Hexagonal YRu2Zn3 from first principles

This crystal was derived from YRh2Zn3 (P6/mmm) by replacing Rh by Ru.

r2SCAN: meta-GGA DFT (our DFT code), gave the structure
HSE06: hybrid DFT (our DFT code), relaxed for itself
PBEsol: plane-wave DFT (our DFT code), relaxed for itself
HSE12s+SOC: hybrid DFT (our DFT code), relaxed for itself

Computing times, on virtual CPUs of a shared AMD EPYC server
Method | k-points | One run
r2SCAN (our DFT code) | 8×8×9 | 35 s on 1 CPU
r2SCAN (VASP) | 8×8×9 | not given
PBEsol (our DFT code) | 8×8×9 | 20 s on 1 CPU
OFR2 (VASP) | 8×8×9 | not given
r2SCAN+rVV10 (our DFT code) | 8×8×9 | 17 s on 1 CPU
HSE06 (our DFT code) | 7×7×7 | 35 s on 4 CPUs
HSE12s+SOC (our DFT code) | 7×7×7 | 2 min on 16 CPUs
PBEsol+DMFT (w2dynamics) | 12×12×12 | not given
One run is the wall time to compute the 6-atom cell from scratch, at fixed geometry with those k-points, plus any analysis of its bands, orbitals and charges, which differs between methods. DMFT's k-points and times are for primitive cells, which can have fewer atoms, and one run covers its bands and all the iterations of its loop.

HSE06 tends to make a metal's bands too wide and its moments too large, so a GGA is often nearer to measurement. HSE12s+SOC tends to make a metal's bands too wide and its moments too large, so a GGA is often nearer to measurement. HSE12s is a refit of the screened hybrid HSE06, with more exact exchange of half the range. The density of states is a broadened average over interpolated bands, and can be 20% or more from the value at the Fermi level itself.

The crystal is hexagonal (P6/mmm). Its primitive cell in JSON:
{"lattice_angstrom": [[5.1603, 0.0, 0.0], [-2.5801, 4.4689, 0.0], [0.0, 0.0, 4.2603]], "species": ["Zn", "Zn", "Zn", "Y", "Ru", "Ru"], "fractional": [[0.5, 0.0, 0.5], [0.5, 0.5, 0.5], [0.0, 0.5, 0.5], [0.0, 0.0, 0.0], [0.3333, 0.6667, 0.0], [0.6667, 0.3333, 0.0]]}

Formation energy (eV/atom): r2SCAN gives −0.240, HSE06 gives −0.218, PBEsol gives −0.190
Volume per atom (Å³): r2SCAN gives 16.37, HSE06 gives 16.53, PBEsol gives 16.06, HSE12s+SOC gives 16.57
Bulk modulus (GPa): PBEsol gives 141
Density of states at E_F (states/eV per atom): r2SCAN gives 0.69, HSE06 gives 0.61, PBEsol gives 0.71, HSE12s+SOC gives 0.59
Shear modulus (GPa): PBEsol gives 50
Debye temperature from elasticity (K): PBEsol gives 323
Highest phonon at Γ (cm⁻¹): HSE06 gives 279, PBEsol gives 284

It has no band gap in r2SCAN, and the states at the Fermi level are mainly Ru d. It has none in HSE06 or HSE12s+SOC either. Dynamical mean-field theory (PBEsol+DMFT in w2dynamics; U = 4.7 eV and J = 0.62 eV on Ru d) describes the paramagnet at 600 K. Such results depend on U and J. The paramagnet is a Fermi liquid. It has a mass enhancement of 1.2 and no large unscreened d moment.

At 0 K, PBEsol finds no imaginary vibration at the zone centre.